Relaxed structures: CoPt

The outermost plane of Co on both faces of a (11-20) film of CoPt was replaced by Fe, Ni or Ir. The film has 12 atoms in its cell. They relaxed, at the in-plane lattice that an earlier step gave it.

A (11-20) film of CoPt, about 8 Å thick ({110} on the underlying cubic axes), spin-polarized, relaxed in LDA:
12
Lattice="4.4672 0.0011 0 -1.5716 4.3102 0 0 0 19.6305" pbc="T T F"
Pt -0.786 2.155 6.526
Co 2.234 0.001 6.802
Pt 0 0 7.767
Co 1.448 2.156 7.816
Co 2.234 0.001 9.19
Pt -0.786 2.155 9.154
Co 1.448 2.156 10.441
Pt 0 0 10.476
Co 2.234 0.001 11.814
Pt -0.786 2.155 11.864
Co 1.448 2.156 12.829
Pt 0 0 13.104

A (11-20) film of CoPt, about 8 Å thick ({110} on the underlying cubic axes), with Fe for the outermost Co, spin-polarized, relaxed in LDA:
12
Lattice="4.4672 0.0011 0 -1.5716 4.3102 0 0 0 19.5786" pbc="T T F"
Pt -0.786 2.155 6.505
Fe 2.234 0.001 6.704
Pt 0 0 7.735
Co 1.448 2.156 7.827
Co 2.234 0.001 9.138
Pt -0.786 2.155 9.139
Pt 0 0 10.44
Co 1.448 2.156 10.441
Co 2.234 0.001 11.752
Pt -0.786 2.155 11.843
Fe 1.448 2.156 12.874
Pt 0 0 13.074

A (11-20) film of CoPt, about 8 Å thick ({110} on the underlying cubic axes), with Ni for the outermost Co, spin-polarized, relaxed in LDA:
12
Lattice="4.4672 0.0011 0 -1.5716 4.3102 0 0 0 19.5786" pbc="T T F"
Pt -0.786 2.155 6.516
Ni 2.234 0.001 6.728
Pt 0 0 7.747
Co 1.448 2.156 7.851
Pt -0.786 2.155 9.131
Co 2.234 0.001 9.154
Pt 0 0 10.448
Co 1.448 2.156 10.424
Co 2.234 0.001 11.728
Pt -0.786 2.155 11.831
Ni 1.448 2.156 12.85
Pt 0 0 13.063

A (11-20) film of CoPt, about 8 Å thick ({110} on the underlying cubic axes), with Ir for the outermost Co, spin-polarized, relaxed in LDA:
12
Lattice="4.4672 0.0011 0 -1.5716 4.3102 0 0 0 19.5786" pbc="T T F"
Pt -0.786 2.155 6.419
Ir 2.234 0.001 6.684
Pt 0 0 7.742
Co 1.448 2.156 7.773
Pt -0.786 2.155 9.122
Co 2.234 0.001 9.211
Co 1.448 2.156 10.367
Pt 0 0 10.457
Co 2.234 0.001 11.806
Pt -0.786 2.155 11.837
Ir 1.448 2.156 12.895
Pt 0 0 13.159
